Relaxed structures: SrCaTi2O6

Biaxial strain was applied to SrCaTi2O6 in the (001) plane. Positive strain is tensile. The atoms and the rest of the lattice relaxed, so that the only stress is the imposed one.

SrCaTi2O6 (I-42m), relaxed in r2SCAN:
{"group": "I-42m", "cell": {"a": 5.432, "c": 7.829}, "sites": [["Ca", "2a", 0, 0, 0], ["O", "4c", 0, 0.5, 0], ["O", "8i", 0.2047, 0.2047, 0.7597], ["Sr", "2b", 0, 0, 0.5], ["Ti", "4d", 0, 0.5, 0.25]]}

SrCaTi2O6 (I-42m), relaxed in r2SCAN+D3(BJ)-ATM:
{"group": "I-42m", "cell": {"a": 5.418, "c": 7.815}, "sites": [["Ca", "2a", 0, 0, 0], ["O", "4c", 0, 0.5, 0], ["O", "8i", 0.2041, 0.2041, 0.7598], ["Sr", "2b", 0, 0, 0.5], ["Ti", "4d", 0, 0.5, 0.25]]}

SrCaTi2O6 (I-42m), -1.2% biaxial strain in the (001) plane, relaxed in r2SCAN:
{"group": "I-42m", "cell": {"a": 5.367, "c": 7.895}, "sites": [["Ca", "2a", 0, 0, 0], ["O", "4c", 0, 0.5, 0], ["O", "8i", 0.2008, 0.2008, 0.7604], ["Sr", "2b", 0, 0, 0.5], ["Ti", "4d", 0, 0.5, 0.25]]}

SrCaTi2O6 (I-42m), -1.2% biaxial strain in the (001) plane, relaxed in PBEsol:
{"group": "I-42m", "cell": {"a": 5.34, "c": 7.87}, "sites": [["Ca", "2a", 0, 0, 0], ["O", "4c", 0, 0.5, 0], ["O", "8i", 0.1981, 0.1981, 0.7608], ["Sr", "2b", 0, 0, 0.5], ["Ti", "4d", 0, 0.5, 0.25]]}

SrCaTi2O6 (I-42m), -1.2% biaxial strain in the (001) plane, relaxed in r2SCAN+D3(BJ)-ATM:
{"group": "I-42m", "cell": {"a": 5.353, "c": 7.881}, "sites": [["Ca", "2a", 0, 0, 0], ["O", "4c", 0, 0.5, 0], ["O", "8i", 0.2001, 0.2001, 0.7605], ["Sr", "2b", 0, 0, 0.5], ["Ti", "4d", 0, 0.5, 0.25]]}

SrCaTi2O6 (I-42m), -2.4% biaxial strain in the (001) plane, relaxed in r2SCAN:
{"group": "I-42m", "cell": {"a": 5.302, "c": 7.967}, "sites": [["Ca", "2a", 0, 0, 0], ["O", "4c", 0, 0.5, 0], ["O", "8i", 0.1967, 0.1967, 0.7611], ["Sr", "2b", 0, 0, 0.5], ["Ti", "4d", 0, 0.5, 0.25]]}

SrCaTi2O6 (I-42m), -2.4% biaxial strain in the (001) plane, relaxed in PBEsol:
{"group": "I-42m", "cell": {"a": 5.276, "c": 7.941}, "sites": [["Ca", "2a", 0, 0, 0], ["O", "4c", 0, 0.5, 0], ["O", "8i", 0.1941, 0.1941, 0.7616], ["Sr", "2b", 0, 0, 0.5], ["Ti", "4d", 0, 0.5, 0.25]]}

SrCaTi2O6 (I-42m), -2.4% biaxial strain in the (001) plane, relaxed in r2SCAN+D3(BJ)-ATM:
{"group": "I-42m", "cell": {"a": 5.288, "c": 7.953}, "sites": [["Ca", "2a", 0, 0, 0], ["O", "4c", 0, 0.5, 0], ["O", "8i", 0.1961, 0.1961, 0.7613], ["Sr", "2b", 0, 0, 0.5], ["Ti", "4d", 0, 0.5, 0.25]]}

SrCaTi2O6 (I-42m), -3.6% biaxial strain in the (001) plane, relaxed in r2SCAN:
{"group": "I-42m", "cell": {"a": 5.236, "c": 8.046}, "sites": [["Ca", "2a", 0, 0, 0], ["O", "4c", 0, 0.5, 0], ["O", "8i", 0.1926, 0.1926, 0.7621], ["Sr", "2b", 0, 0, 0.5], ["Ti", "4d", 0, 0.5, 0.25]]}

SrCaTi2O6 (I-42m), -3.6% biaxial strain in the (001) plane, relaxed in PBEsol:
{"group": "I-42m", "cell": {"a": 5.211, "c": 8.017}, "sites": [["Ca", "2a", 0, 0, 0], ["O", "4c", 0, 0.5, 0], ["O", "8i", 0.19, 0.19, 0.7625], ["Sr", "2b", 0, 0, 0.5], ["Ti", "4d", 0, 0.5, 0.25]]}

SrCaTi2O6 (I-42m), -3.6% biaxial strain in the (001) plane, relaxed in r2SCAN+D3(BJ)-ATM:
{"group": "I-42m", "cell": {"a": 5.223, "c": 8.031}, "sites": [["Ca", "2a", 0, 0, 0], ["O", "4c", 0, 0.5, 0], ["O", "8i", 0.192, 0.192, 0.7622], ["Sr", "2b", 0, 0, 0.5], ["Ti", "4d", 0, 0.5, 0.25]]}

SrCaTi2O6 (I-42m), -3.6% biaxial strain in the (001) plane, other dimensions held, relaxed in r2SCAN:
{"group": "I-42m", "cell": {"a": 5.236, "c": 7.829}, "sites": [["Ca", "2a", 0, 0, 0], ["O", "4c", 0, 0.5, 0], ["O", "8i", 0.1943, 0.1943, 0.7616], ["Sr", "2b", 0, 0, 0.5], ["Ti", "4d", 0, 0.5, 0.25]]}

SrCaTi2O6 (I-42m), -3.6% biaxial strain in the (001) plane, other dimensions held, relaxed in PBEsol:
{"group": "I-42m", "cell": {"a": 5.211, "c": 7.805}, "sites": [["Ca", "2a", 0, 0, 0], ["O", "4c", 0, 0.5, 0], ["O", "8i", 0.1915, 0.1915, 0.7619], ["Sr", "2b", 0, 0, 0.5], ["Ti", "4d", 0, 0.5, 0.25]]}

SrCaTi2O6 (I-42m), -3.6% biaxial strain in the (001) plane, other dimensions held, relaxed in r2SCAN+D3(BJ)-ATM:
{"group": "I-42m", "cell": {"a": 5.223, "c": 7.815}, "sites": [["Ca", "2a", 0, 0, 0], ["O", "4c", 0, 0.5, 0], ["O", "8i", 0.1936, 0.1936, 0.7617], ["Sr", "2b", 0, 0, 0.5], ["Ti", "4d", 0, 0.5, 0.25]]}
